RbKBa2Sb2 (P-6m2)

RbKBa2Sb2 was derived from KBaSb (P63/mmc) by making a 2 + 2 superlattice of K and Cs (0001) planes (on the ordered crystal's own axes), then replacing Cs by Rb.

Our DFT code relaxed the cell in r2SCAN, with our DFT code's soft PAW datasets, plane waves to 500 eV, Gaussian smearing of 0.1 eV. That geometry also served for the hybrid HSE06 (VASP). A copy was also relaxed with PBEsol (our DFT code).

Computing times, on virtual CPUs of a shared AMD EPYC server
Method | k-points | One run
r2SCAN (our DFT code) | 6×6×2 | 80 s on 1 CPU
r2SCAN (VASP) | 6×6×2 | not given
PBEsol (our DFT code) | 6×6×2 | 40 s on 1 CPU
r2SCAN+SOC (our DFT code) | 6×6×2 | 3.1 min on 2 CPUs
mTASK (VASP) | 6×6×2 | not given
MN12-SX (VASP) | 3×3×1 | not given
HSE06 (VASP) | 6×6×2 | not given
One run is the wall time to compute the 12-atom cell from scratch, at fixed geometry with those k-points, plus any analysis of its bands, orbitals and charges, which differs between methods. HSE06 (VASP) takes its exact exchange from every second k-point along each axis.

Spin-orbit coupling is left out of the properties listed below, though the crystal holds Sb.

Property | Method and value
Band gap (eV) | r2SCAN gives 0.73, HSE06 gives 0.88, PBEsol gives 0.28
Formation energy (eV/atom) | r2SCAN gives −1.011, PBEsol gives −0.815
Volume per atom (Å³) | r2SCAN gives 39.86, PBEsol gives 38.01
Bulk modulus (GPa) | PBEsol gives 24
Harmonic-mean electron mass (m_e) | r2SCAN gives 0.315
Harmonic-mean hole mass (m_e) | r2SCAN gives 0.21

In r2SCAN the gap is indirect; the valence edge is mainly Sb p. mTASK in the program VASP disagrees on the band gap, giving 1.88 eV.

At 0 K, the machine-learned potential SevenNet-l3i5 finds no imaginary vibration in a supercell of 48 atoms.

The crystal is hexagonal (P-6m2). Its primitive cell in extended XYZ format, in Å:
12
Lattice="6.0705 0 0 -3.0352 5.2572 0 0 0 14.988" pbc="T T T"
Rb 0 0 14.966
Rb 0 0 3.769
K 0 0 7.517
K 0 0 11.218
Sb 0 3.505 5.665
Sb 0 3.505 13.07
Sb 3.035 1.752 1.873
Sb 3.035 1.752 9.367
Ba 0 3.505 1.873
Ba 0 3.505 9.367
Ba 3.035 1.752 5.657
Ba 3.035 1.752 13.078